Relaxed structures: KInGe2O6

In KInGe2O6, one O atom in 24 (site 2 of 3) was replaced by P, S or Cl. All runs used one cell of 40 atoms, in which the atoms and the lattice relaxed.

P substituting for O (site 2 of 3) in KInGe2O6 (C2/c), 1 in 24, spin-polarized, relaxed in r2SCAN:
40
Lattice="3.6685 -4.7804 5.485 3.6284 4.7779 5.5104 -6.7421 -4.7363 5.6109" pbc="T T T"
P 0.441 0.749 3.018
O 0.519 -2.468 3.997
O 2.471 2.325 4.304
O -2.754 -2.463 4.366
Ge 0.985 -0.869 4.493
O 2.716 -0.698 4.856
O -0.039 -0.294 5.842
O -0.543 -4.115 6.23
Ge 1.144 -3.98 6.698
In -1.882 -5.728 6.925
In 3.347 -1.027 6.887
K 3.327 2.904 6.883
Ge -4.826 -3.737 6.986
K -1.896 -1.812 6.952
O 1.721 -2.4 7.064
Ge 0.234 0.856 7.169
O -3.174 -4.043 7.562
O 1.936 0.669 7.599
O 1.316 -4.951 8.204
O -0.84 0.22 8.437
O -1.376 -5.468 9.01
O 3.834 -0.727 8.971
Ge 5.521 -0.88 9.437
Ge 0.304 -5.687 9.484
O -1.055 -2.392 9.517
K -2.796 -7.686 9.661
In -2.681 -3.807 9.698
In 2.51 0.973 9.66
K 1.905 -2.858 9.854
Ge -0.576 -0.77 9.887
O 1.1 -0.555 10.384
O 5.78 0.055 10.941
O 0.531 -4.731 10.98
O -1.589 -0.064 11.142
O -2.14 -4.039 11.803
O -1.608 -6.901 11.971
O 3.344 -2.358 12.187
Ge -0.446 -3.965 12.251
O 0.176 -2.386 12.559
O -0.217 -4.89 13.769

P substituting for O (site 2 of 3) in KInGe2O6 (C2/c), 1 in 24, spin-polarized, relaxed in PBEsol:
40
Lattice="3.6717 -4.7706 5.4758 3.6177 4.7634 5.5063 -6.7585 -4.7115 5.6215" pbc="T T T"
P 0.453 0.822 3.055
O 0.518 -2.454 3.973
O 2.407 2.269 4.294
O -2.788 -2.478 4.388
Ge 0.976 -0.849 4.49
O 2.725 -0.711 4.843
O -0.063 -0.3 5.851
O -0.549 -4.099 6.229
Ge 1.151 -3.981 6.688
In -1.892 -5.712 6.924
In 3.345 -1.033 6.874
K 3.339 2.907 6.886
Ge -4.845 -3.707 7.005
K -1.897 -1.805 6.954
O 1.715 -2.391 7.07
Ge 0.219 0.866 7.177
O -3.173 -4.017 7.563
O 1.934 0.683 7.591
O 1.35 -4.951 8.207
O -0.88 0.237 8.442
O -1.392 -5.453 9.009
O 3.804 -0.724 8.96
Ge 5.5 -0.894 9.415
Ge 0.298 -5.678 9.477
O -1.075 -2.388 9.514
K -2.811 -7.661 9.662
In -2.702 -3.793 9.698
In 2.495 0.984 9.654
K 1.883 -2.844 9.835
Ge -0.602 -0.757 9.899
O 1.089 -0.554 10.381
O 5.792 0.04 10.924
O 0.541 -4.711 10.977
O -1.633 -0.065 11.16
O -2.17 -4.011 11.805
O -1.618 -6.856 11.953
Ge -0.464 -3.955 12.244
O 3.338 -2.332 12.166
O 0.142 -2.365 12.574
O -0.219 -4.891 13.768

P substituting for O (site 2 of 3) in KInGe2O6 (C2/c), 1 in 24, spin-polarized, relaxed in r2SCAN+D3(BJ)-ATM:
40
Lattice="3.6583 -4.765 5.4679 3.6174 4.765 5.496 -6.7204 -4.7199 5.5922" pbc="T T T"
P 0.437 0.756 3.002
O 0.526 -2.465 3.975
O 2.457 2.311 4.306
O -2.751 -2.463 4.361
Ge 0.982 -0.865 4.47
O 2.71 -0.697 4.836
O 2.153 -4.701 5.419
O -0.045 -0.292 5.815
O -0.541 -4.097 6.215
Ge 1.142 -3.964 6.685
In -1.875 -5.709 6.902
K -1.887 -1.807 6.931
In 3.338 -1.023 6.867
K 3.321 2.899 6.866
Ge -4.81 -3.72 6.955
O 1.707 -2.381 7.052
Ge 0.234 0.858 7.139
O -3.161 -4.026 7.535
O 1.933 0.672 7.571
O 1.32 -4.94 8.184
O -0.843 0.228 8.406
O -1.372 -5.453 8.986
O 3.82 -0.727 8.952
Ge 5.505 -0.878 9.419
Ge 0.305 -5.672 9.462
O -1.046 -2.388 9.481
K -2.791 -7.66 9.629
In 2.505 0.972 9.631
In -2.671 -3.794 9.669
K 1.901 -2.847 9.827
Ge -0.576 -0.765 9.85
O 1.097 -0.551 10.349
O 0.536 -4.712 10.952
O -1.59 -0.065 11.105
O -2.134 -4.021 11.772
O -1.595 -6.869 11.922
O 3.343 -2.339 12.14
Ge -0.442 -3.951 12.221
O 0.171 -2.37 12.529
O -0.208 -4.881 13.732

S substituting for O (site 2 of 3) in KInGe2O6 (C2/c), 1 in 24, relaxed in r2SCAN:
40
Lattice="3.6706 -4.7552 5.479 3.6657 4.7889 5.5116 -6.7557 -4.7496 5.5777" pbc="T T T"
S 0.444 0.513 2.873
O 0.517 -2.464 4.011
O -2.766 -2.455 4.349
O 2.575 2.401 4.349
Ge 1.003 -0.878 4.494
O 2.716 -0.665 4.839
O 2.131 -4.658 5.412
O -0.038 -0.219 5.772
O -0.566 -4.083 6.222
Ge 1.126 -3.937 6.688
In -1.893 -5.719 6.909
K -1.896 -1.791 6.933
In 3.354 -0.996 6.887
K 3.275 2.899 6.869
Ge -4.827 -3.753 6.956
O 1.718 -2.359 7.059
Ge 0.258 0.863 7.162
O -3.197 -4.038 7.55
O 1.956 0.665 7.593
O 1.266 -4.907 8.185
O -0.801 0.194 8.415
O -1.403 -5.461 9.003
O 3.869 -0.715 8.969
Ge 5.565 -0.831 9.433
Ge 0.287 -5.651 9.462
O -1.011 -2.409 9.49
K -2.795 -7.689 9.631
In -2.674 -3.777 9.676
In 2.538 0.985 9.656
K 2.103 -2.878 9.819
Ge -0.522 -0.797 9.868
O 1.156 -0.582 10.356
O 0.541 -4.687 10.948
O -1.531 -0.06 11.11
O -2.136 -4.032 11.772
O -1.65 -6.911 11.973
Ge -0.44 -3.919 12.213
O 3.382 -2.318 12.2
O 0.183 -2.345 12.539
O -0.203 -4.853 13.72

S substituting for O (site 2 of 3) in KInGe2O6 (C2/c), 1 in 24, relaxed in PBEsol:
40
Lattice="3.6701 -4.7388 5.4657 3.6616 4.7817 5.5088 -6.782 -4.7293 5.5858" pbc="T T T"
S 0.42 0.524 2.864
O 0.516 -2.463 3.999
O -2.802 -2.466 4.366
O 2.543 2.373 4.37
Ge 0.994 -0.868 4.495
O 2.721 -0.666 4.826
O 2.148 -4.637 5.402
O -0.066 -0.205 5.769
O -0.586 -4.062 6.221
Ge 1.12 -3.922 6.675
In -1.913 -5.701 6.908
K -1.899 -1.779 6.931
In 3.35 -0.994 6.877
K 3.287 2.9 6.862
Ge -4.853 -3.73 6.965
O 1.694 -2.329 7.058
Ge 0.246 0.878 7.169
O -3.207 -4.007 7.549
O 1.957 0.682 7.586
O 1.283 -4.894 8.182
O -0.838 0.209 8.414
O -1.434 -5.441 9.001
O 3.848 -0.71 8.961
Ge 0.269 -5.631 9.45
Ge 5.555 -0.829 9.416
O -1.028 -2.407 9.481
K -2.822 -7.66 9.625
In -2.703 -3.751 9.675
In 2.522 0.998 9.651
K 2.104 -2.859 9.808
Ge -0.545 -0.787 9.874
O 1.148 -0.579 10.351
O 0.544 -4.659 10.941
O -1.575 -0.056 11.116
O -2.172 -4.005 11.771
O -1.674 -6.865 11.954
Ge -0.464 -3.9 12.202
O 3.376 -2.278 12.181
O 0.141 -2.312 12.548
O -0.209 -4.842 13.715

S substituting for O (site 2 of 3) in KInGe2O6 (C2/c), 1 in 24, relaxed in r2SCAN+D3(BJ)-ATM:
40
Lattice="3.6615 -4.7385 5.4614 3.6554 4.7769 5.4989 -6.7339 -4.7316 5.5576" pbc="T T T"
S 0.441 0.53 2.862
O 0.522 -2.457 3.984
O -2.764 -2.456 4.346
O 2.563 2.388 4.355
Ge 1 -0.871 4.471
O 2.71 -0.664 4.82
O 2.133 -4.635 5.399
O -0.043 -0.217 5.748
O -0.563 -4.063 6.205
Ge 1.126 -3.922 6.675
In -1.885 -5.698 6.886
Ge -4.809 -3.734 6.923
K -1.885 -1.783 6.912
In 3.345 -0.991 6.868
K 3.278 2.898 6.856
O 1.707 -2.341 7.047
Ge 0.26 0.867 7.133
O -3.183 -4.019 7.521
O 1.954 0.67 7.566
O 1.27 -4.898 8.164
O -0.804 0.205 8.385
O 3.857 -0.715 8.95
O -1.399 -5.444 8.977
Ge 0.287 -5.635 9.439
Ge 5.55 -0.829 9.416
O -1.001 -2.403 9.454
K -2.79 -7.661 9.597
In -2.664 -3.762 9.646
In 2.534 0.986 9.628
K 2.094 -2.864 9.791
Ge -0.521 -0.79 9.832
O 1.154 -0.575 10.322
O 0.547 -4.667 10.919
O -1.532 -0.06 11.075
O -2.128 -4.012 11.741
O -1.635 -6.875 11.921
Ge -0.436 -3.904 12.183
O 3.382 -2.297 12.152
O 0.179 -2.327 12.508
O -0.193 -4.842 13.683

Cl substituting for O (site 2 of 3) in KInGe2O6 (C2/c), 1 in 24, relaxed in r2SCAN:
40
Lattice="3.7034 -4.7599 5.5207 3.7514 4.8614 5.5762 -6.8337 -4.8121 5.5814" pbc="T T T"
Cl 0.629 0.439 2.854
O 0.405 -2.441 4.061
O -2.815 -2.429 4.353
O 2.602 2.427 4.388
O 2.745 -0.701 4.963
Ge 1.117 -1.357 5.197
O -0.009 -0.141 5.826
O -0.653 -4.153 6.241
Ge 1.035 -4.054 6.676
O 1.537 -2.325 6.744
In -1.965 -5.78 6.936
Ge -4.827 -3.759 6.875
K -1.954 -1.759 6.981
In 3.558 -0.83 6.957
K 3.385 2.987 6.977
Ge 0.291 0.928 7.244
O -3.246 -4.064 7.555
O 1.999 0.711 7.662
O 1.315 -4.807 8.252
O -0.773 0.234 8.486
O -1.4 -5.444 9.033
O 3.948 -0.687 9.055
Ge 0.293 -5.612 9.514
O -1.051 -2.389 9.504
Ge 5.662 -0.795 9.504
K -2.785 -7.737 9.632
In -2.71 -3.793 9.703
In 2.53 1.017 9.735
K 2.35 -2.897 9.885
Ge -0.502 -0.807 9.913
O 1.184 -0.616 10.403
O 0.582 -4.634 10.994
O 5.877 0.162 11.017
O -1.51 -0.041 11.168
O -2.099 -3.977 11.813
O -1.634 -6.923 12.008
Ge -0.399 -3.885 12.277
O 3.454 -2.255 12.312
O 0.206 -2.317 12.655
O -0.2 -4.849 13.788

Cl substituting for O (site 2 of 3) in KInGe2O6 (C2/c), 1 in 24, relaxed in PBEsol:
40
Lattice="3.7072 -4.7515 5.5178 3.7479 4.8443 5.5709 -6.8522 -4.7956 5.593" pbc="T T T"
Cl 0.632 0.412 2.873
O 0.406 -2.441 4.045
O -2.844 -2.44 4.365
O 2.579 2.397 4.397
O 2.756 -0.703 4.953
Ge 1.111 -1.346 5.188
O -0.032 -0.134 5.823
O -0.671 -4.13 6.248
Ge 1.033 -4.045 6.67
O 1.544 -2.306 6.75
In -1.976 -5.768 6.942
Ge -4.85 -3.751 6.897
K -1.965 -1.75 6.984
In 3.55 -0.836 6.951
K 3.379 2.975 6.965
Ge 0.281 0.931 7.256
O -3.247 -4.042 7.56
O 2.003 0.713 7.661
O 1.334 -4.795 8.254
O -0.804 0.238 8.492
O -1.424 -5.436 9.039
O 3.93 -0.699 9.047
Ge 0.284 -5.601 9.508
O -1.058 -2.401 9.497
Ge 5.657 -0.805 9.488
K -2.799 -7.719 9.643
In -2.728 -3.778 9.707
In 2.52 1.015 9.735
K 2.37 -2.896 9.886
Ge -0.516 -0.812 9.924
O 1.185 -0.63 10.402
O 0.593 -4.615 10.993
O 5.89 0.159 11.006
O -1.548 -0.055 11.178
O -2.128 -3.962 11.818
O -1.656 -6.9 12.016
Ge -0.415 -3.875 12.272
O 3.46 -2.233 12.308
O 0.172 -2.296 12.674
O -0.197 -4.85 13.788

Cl substituting for O (site 2 of 3) in KInGe2O6 (C2/c), 1 in 24, relaxed in r2SCAN+D3(BJ)-ATM:
40
Lattice="3.6959 -4.7439 5.5005 3.738 4.8469 5.5614 -6.805 -4.7897 5.5565" pbc="T T T"
Cl 0.621 0.451 2.846
O 0.417 -2.436 4.031
O -2.807 -2.428 4.347
O 2.59 2.413 4.39
O 2.742 -0.695 4.935
Ge 1.116 -1.346 5.168
O 2.133 -4.674 5.423
O -0.014 -0.135 5.795
O -0.645 -4.127 6.222
Ge 1.041 -4.035 6.658
O 1.539 -2.304 6.724
Ge -4.805 -3.739 6.841
In -1.951 -5.756 6.909
In 3.544 -0.835 6.936
K -1.943 -1.751 6.955
K 3.381 2.982 6.96
Ge 0.292 0.933 7.211
O -3.227 -4.043 7.524
O 1.997 0.71 7.63
O 1.325 -4.794 8.227
O -0.775 0.245 8.451
O -1.39 -5.427 9.003
O 3.935 -0.688 9.033
Ge 0.299 -5.595 9.486
O -1.033 -2.385 9.463
Ge 5.646 -0.794 9.482
K -2.775 -7.707 9.595
In -2.696 -3.777 9.668
In 2.528 1.016 9.701
K 2.339 -2.879 9.849
Ge -0.499 -0.8 9.873
O 1.184 -0.608 10.365
O 0.594 -4.612 10.959
O -1.51 -0.041 11.129
O -2.088 -3.957 11.775
O -1.611 -6.886 11.95
Ge -0.392 -3.866 12.237
O 3.458 -2.232 12.261
O 0.204 -2.296 12.616
O -0.184 -4.835 13.742
